Relaxed structures: In3AsSb2

Hydrostatic pressure was applied to In3AsSb2. The atoms and the lattice relaxed at each pressure.

In3AsSb2 (Imm2), at 1 GPa, relaxed in PBEsol (VASP):
{"group": "Imm2", "cell": {"a": 4.484, "b": 13.446, "c": 6.32}, "sites": [["As", "2b", 0, 0.5, 0.2531], ["In", "2a", 0, 0, 0.9801], ["In", "4d", 0, 0.3418, 0.0101], ["Sb", "4d", 0, 0.1658, 0.2483]]}

In3AsSb2 (Imm2), at 2 GPa, relaxed in PBEsol (VASP):
{"group": "Imm2", "cell": {"a": 4.457, "b": 13.363, "c": 6.28}, "sites": [["As", "2b", 0, 0.5, 0.7465], ["In", "2a", 0, 0, 0.02], ["In", "4d", 0, 0.3419, 0.9899], ["Sb", "4d", 0, 0.1659, 0.7519]]}

In3AsSb2 (Imm2), at 4 GPa, relaxed in PBEsol (VASP):
{"group": "Imm2", "cell": {"a": 4.408, "b": 13.219, "c": 6.209}, "sites": [["As", "2b", 0, 0.5, 0.7457], ["In", "2a", 0, 0, 0.02], ["In", "4d", 0, 0.3421, 0.9899], ["Sb", "4d", 0, 0.166, 0.7522]]}
